Crystal record: Ti4ZrMo3C4 (R3m)

Ti4ZrMo3C4 was built from Ti4NbMo3C4 (R3m; itself made from Ti2C by substitution) by replacing Nb by Zr.

How was it computed?
The geometry is from r2SCAN (our DFT code, 500 eV cutoff) under symmetry constraints. Values from the hybrid HSE06 (our DFT code), PBEsol (our DFT code) and the machine-learned potential PET-MAD-S 1.6 follow a separate relaxation.

Computing times, on virtual CPUs of a shared AMD EPYC server
Method | k-points | One run
r2SCAN (our DFT code) | 6×6×6 | 1.8 min on 1 CPU
r2SCAN (VASP) | 6×6×6 | not given
PBEsol (our DFT code) | 6×6×6 | 43 s on 1 CPU
r2SCAN+SOC (our DFT code) | 6×6×6 | 1.7 min on 2 CPUs
HSE06 (our DFT code) | 6×6×6 | 2 min on 6 CPUs
PET-MAD-S 1.6 | n/a | under 1 s on 1 CPU
One run is the wall time to compute the 12-atom cell from scratch, at fixed geometry with those k-points, plus any analysis of its bands, orbitals and charges, which differs between methods.

The formation energy's elemental references include diamond-cubic C. HSE06 tends to make a metal's bands too wide and its moments too large, so a GGA is often nearer to measurement. The density of states is a broadened average over interpolated bands, and can be 20% or more from the value at the Fermi level itself.

Where are the atoms?
The crystal is trigonal, R3m (No. 160, hexagonal axes), with a = 6.086 Å, c = 14.897 Å. Its sites are C 9b (0.3430, 0.1715, 0.2894), 3a (0, 0, 0.1233); Ti 3a (0, 0, 0.8721), 9b (0.1599, 0.3199, 0.2124); Zr 3a (0, 0, 0.3837); Mo 9b (0.3229, 0.1615, 0.0385).

What does the calculation predict?
Formation energy (eV/atom): r2SCAN gives −0.497, HSE06 gives −0.474, PBEsol gives −0.468, PET-MAD-S 1.6 gives −0.558
Volume per atom (Å³): r2SCAN gives 13.27, HSE06 gives 13.06, PBEsol gives 12.97, PET-MAD-S 1.6 gives 13.20
Density of states within 0.4 eV of E_F (states/eV per atom): r2SCAN gives 0.80, HSE06 gives 0.61, PBEsol gives 0.85
Highest phonon at Γ (cm⁻¹): PBEsol gives 699, PET-MAD-S 1.6 gives 744

It has no band gap in r2SCAN, and the states at the Fermi level are mainly Ti d and Mo d. It has none in HSE06 either.

What is known of its stability?
At 0 K, PBEsol finds it unstable against strain.